Relaxed structures: SnO2

Hydrostatic pressure was applied to SnO2. The atoms and the lattice relaxed at each pressure.

SnO2 (P42/mnm), at 4 GPa, relaxed in PBE (VASP):
{"group": "P4_2/mnm", "cell": {"a": 4.787, "c": 3.23}, "sites": [["O", "4f", 0.1939, 0.8061, 0.5], ["Sn", "2a", 0, 0, 0]]}

SnO2 (P42/mnm), at 4 GPa, relaxed in LAK (VASP):
{"group": "P4_2/mnm", "cell": {"a": 4.743, "c": 3.202}, "sites": [["O", "4f", 0.1942, 0.8058, 0.5], ["Sn", "2a", 0, 0, 0]]}

SnO2 (P42/mnm), at 4 GPa, relaxed in rev-vdW-DF2 (CP2K):
{"group": "P4_2/mnm", "cell": {"a": 4.774, "c": 3.272}, "sites": [["O", "4f", 0.193, 0.807, 0.5], ["Sn", "2a", 0, 0, 0]]}

SnO2 (P42/mnm), at 8 GPa, relaxed in PBE (VASP):
{"group": "P4_2/mnm", "cell": {"a": 4.747, "c": 3.219}, "sites": [["O", "4f", 0.1942, 0.8058, 0.5], ["Sn", "2a", 0, 0, 0]]}

SnO2 (P42/mnm), at 8 GPa, relaxed in LAK (VASP):
{"group": "P4_2/mnm", "cell": {"a": 4.711, "c": 3.192}, "sites": [["O", "4f", 0.1945, 0.8055, 0.5], ["Sn", "2a", 0, 0, 0]]}

SnO2 (P42/mnm), at 8 GPa, relaxed in rev-vdW-DF2 (CP2K):
{"group": "P4_2/mnm", "cell": {"a": 4.733, "c": 3.258}, "sites": [["O", "4f", 0.1933, 0.8067, 0.5], ["Sn", "2a", 0, 0, 0]]}

SnO2 (P42/mnm), at 12 GPa, relaxed in PBE (VASP):
{"group": "P4_2/mnm", "cell": {"a": 4.712, "c": 3.208}, "sites": [["O", "4f", 0.1944, 0.8056, 0.5], ["Sn", "2a", 0, 0, 0]]}

SnO2 (P42/mnm), at 12 GPa, relaxed in LAK (VASP):
{"group": "P4_2/mnm", "cell": {"a": 4.681, "c": 3.182}, "sites": [["O", "4f", 0.1947, 0.8053, 0.5], ["Sn", "2a", 0, 0, 0]]}

SnO2 (P42/mnm), at 12 GPa, relaxed in rev-vdW-DF2 (CP2K):
{"group": "P4_2/mnm", "cell": {"a": 4.696, "c": 3.245}, "sites": [["O", "4f", 0.1935, 0.8065, 0.5], ["Sn", "2a", 0, 0, 0]]}
